Relaxed structures: CuInS2

In CuInS2, one In atom in 8 was replaced by Zn, Cd or Pb. All runs used one cell of 32 atoms, in which the atoms and the lattice relaxed.

CuInS2 (P-4m2), relaxed in r2SCAN+rVV10:
{"group": "P-4m2", "cell": {"a": 3.917, "c": 5.462}, "sites": [["Cu", "1a", 0, 0, 0], ["In", "1c", 0.5, 0.5, 0.5], ["S", "2g", 0, 0.5, 0.7788]]}

Zn substituting for In in CuInS2 (P-4m2), 1 in 8, relaxed in r2SCAN:
{"group": "I-42m", "cell": {"a": 11.04, "c": 10.949}, "sites": [["Cu", "16j", 0.0013, 0.2469, 0.753], ["In", "2b", 0, 0, 0.5], ["In", "4c", 0, 0.5, 0], ["In", "8i", 0.2455, 0.2455, 0.9981], ["S", "8i", 0.1179, 0.1179, 0.8672], ["S", "8i", 0.1262, 0.1262, 0.3618], ["S", "16j", 0.1248, 0.3741, 0.64], ["Zn", "2a", 0, 0, 0]]}

Zn substituting for In in CuInS2 (P-4m2), 1 in 8, relaxed in PBEsol:
{"group": "I-42m", "cell": {"a": 10.954, "c": 10.871}, "sites": [["Cu", "16j", 0.0012, 0.2472, 0.753], ["In", "2b", 0, 0, 0.5], ["In", "4c", 0, 0.5, 0], ["In", "8i", 0.2456, 0.2456, 0.9981], ["S", "8i", 0.1175, 0.1175, 0.8657], ["S", "8i", 0.1262, 0.1262, 0.3595], ["S", "16j", 0.1248, 0.3739, 0.6421], ["Zn", "2a", 0, 0, 0]]}

Zn substituting for In in CuInS2 (P-4m2), 1 in 8, relaxed in r2SCAN+rVV10:
{"group": "I-42m", "cell": {"a": 10.995, "c": 10.897}, "sites": [["Cu", "16j", 0.0013, 0.247, 0.753], ["In", "2b", 0, 0, 0.5], ["In", "4c", 0, 0.5, 0], ["In", "8i", 0.2454, 0.2454, 0.9981], ["S", "8i", 0.1177, 0.1177, 0.8669], ["S", "8i", 0.1263, 0.1263, 0.3614], ["S", "16j", 0.1247, 0.374, 0.6405], ["Zn", "2a", 0, 0, 0]]}

Cd substituting for In in CuInS2 (P-4m2), 1 in 8, relaxed in r2SCAN:
{"group": "I-42m", "cell": {"a": 11.115, "c": 10.987}, "sites": [["Cd", "2a", 0, 0, 0], ["Cu", "16j", 0.0009, 0.2498, 0.7502], ["In", "2b", 0, 0, 0.5], ["In", "4c", 0, 0.5, 0], ["In", "8i", 0.2481, 0.2481, 0.9977], ["S", "8i", 0.1248, 0.1248, 0.3611], ["S", "8i", 0.1264, 0.1264, 0.8583], ["S", "16j", 0.1247, 0.3746, 0.1385]]}

Cd substituting for In in CuInS2 (P-4m2), 1 in 8, relaxed in PBEsol:
{"group": "I-42m", "cell": {"a": 11.021, "c": 10.916}, "sites": [["Cd", "2a", 0, 0, 0], ["Cu", "16j", 0.0007, 0.2499, 0.75], ["In", "2b", 0, 0, 0.5], ["In", "4c", 0, 0.5, 0], ["In", "8i", 0.2479, 0.2479, 0.9977], ["S", "8i", 0.1249, 0.1249, 0.359], ["S", "8i", 0.1256, 0.1256, 0.8569], ["S", "16j", 0.1248, 0.3745, 0.1407]]}

Cd substituting for In in CuInS2 (P-4m2), 1 in 8, relaxed in r2SCAN+rVV10:
{"group": "I-42m", "cell": {"a": 11.069, "c": 10.934}, "sites": [["Cd", "2a", 0, 0, 0], ["Cu", "16j", 0.0007, 0.2499, 0.7501], ["In", "2b", 0, 0, 0.5], ["In", "4c", 0, 0.5, 0], ["In", "8i", 0.248, 0.248, 0.9977], ["S", "8i", 0.1249, 0.1249, 0.3607], ["S", "8i", 0.1262, 0.1262, 0.8578], ["S", "16j", 0.1247, 0.3746, 0.139]]}

Pb substituting for In in CuInS2 (P-4m2), 1 in 8, relaxed in r2SCAN:
{"group": "I-42m", "cell": {"a": 11.233, "c": 10.962}, "sites": [["Cu", "16j", 0.0012, 0.2517, 0.7493], ["In", "2b", 0, 0, 0.5], ["In", "4c", 0, 0.5, 0], ["In", "8i", 0.2477, 0.2477, 0.4986], ["Pb", "2a", 0, 0, 0], ["S", "8i", 0.1232, 0.1232, 0.3599], ["S", "8i", 0.1357, 0.1357, 0.8492], ["S", "16j", 0.1237, 0.3743, 0.1374]]}

Pb substituting for In in CuInS2 (P-4m2), 1 in 8, relaxed in PBEsol:
{"group": "I-42m", "cell": {"a": 11.14, "c": 10.886}, "sites": [["Cu", "16j", 0.0001, 0.2516, 0.7492], ["In", "2b", 0, 0, 0.5], ["In", "4c", 0, 0.5, 0], ["In", "8i", 0.248, 0.248, 0.4989], ["Pb", "2a", 0, 0, 0], ["S", "8i", 0.1235, 0.1235, 0.358], ["S", "8i", 0.135, 0.135, 0.8477], ["S", "16j", 0.1241, 0.3746, 0.1398]]}

Pb substituting for In in CuInS2 (P-4m2), 1 in 8, relaxed in r2SCAN+rVV10:
{"group": "I-42m", "cell": {"a": 11.187, "c": 10.904}, "sites": [["Cu", "16j", 0.0007, 0.2517, 0.7492], ["In", "2b", 0, 0, 0.5], ["In", "4c", 0, 0.5, 0], ["In", "8i", 0.2478, 0.2478, 0.4988], ["Pb", "2a", 0, 0, 0], ["S", "8i", 0.1233, 0.1233, 0.3595], ["S", "8i", 0.1355, 0.1355, 0.8489], ["S", "16j", 0.1238, 0.3744, 0.1379]]}
